Relaxed structures: AgPbSn

Films of AgPbSn with (110) faces were cut to different thicknesses. Each has the bulk's composition, and bare surfaces. Indices refer to the conventional cell of the ordered crystal (Fmmm). On the tetragonal axes of the simpler crystal in which Sn and Pb aren't told apart, (110) is of the type {112}. The in-plane lattice was held at the bulk's, and all atoms relaxed.

The (110) surface of AgPbSn (Fmmm), 4.9 Å film, relaxed in PBEsol (GPAW):
12
Lattice="5.6857 0 0 0 10.273 0 0 0 17.0577" pbc="T T F"
Pb 2.844 5.136 6.799
Sn 1.451 1.562 7.369
Ag 4.208 2.581 7.354
Ag 4.208 7.692 7.354
Sn 1.451 8.711 7.369
Pb 0.083 5.136 8.355
Pb 4.237 0 8.702
Ag 0.111 2.555 9.704
Sn 2.869 3.574 9.689
Sn 2.869 6.699 9.689
Ag 0.111 7.718 9.704
Pb 1.475 0 10.259

The (110) surface of AgPbSn (Fmmm), 7.4 Å film, relaxed in PBEsol (GPAW):
18
Lattice="5.6857 0 0 0 10.273 0 0 0 19.5294" pbc="T T F"
Pb 2.914 5.136 6.777
Sn 1.404 1.563 7.432
Ag 4.21 2.546 7.36
Ag 4.21 7.727 7.36
Sn 1.404 8.71 7.432
Pb 0.105 5.136 8.115
Pb 4.227 0 8.86
Ag 0.037 2.549 9.765
Sn 2.88 3.513 9.765
Sn 2.88 6.76 9.765
Ag 0.037 7.724 9.765
Pb 1.533 0 10.669
Pb 5.654 5.136 11.414
Sn 4.356 1.563 12.098
Sn 4.356 8.71 12.098
Ag 1.55 2.546 12.17
Ag 1.55 7.727 12.17
Pb 2.846 5.136 12.753

The (110) surface of AgPbSn (Fmmm), 9.9 Å film, relaxed in PBEsol (GPAW):
24
Lattice="5.6857 0 0 0 10.273 0 0 0 22.0012" pbc="T T F"
Pb 2.947 5.136 6.487
Sn 1.426 1.727 7.404
Ag 4.166 2.673 7.44
Ag 4.166 7.6 7.44
Sn 1.426 8.546 7.404
Pb 0.194 5.136 7.959
Pb 4.28 0 8.616
Ag 0.041 2.633 9.792
Ag 0.041 7.64 9.792
Sn 2.843 3.581 9.856
Sn 2.843 6.692 9.856
Pb 1.536 0 10.401
Pb 5.663 5.136 11.6
Sn 4.356 1.556 12.145
Sn 4.356 8.717 12.145
Ag 1.473 2.503 12.209
Ag 1.473 7.77 12.209
Pb 2.919 5.136 13.385
Pb 1.32 0 14.042
Ag 3.033 2.464 14.561
Sn 0.088 3.409 14.597
Sn 0.088 6.864 14.597
Ag 3.033 7.809 14.561
Pb 4.252 0 15.514
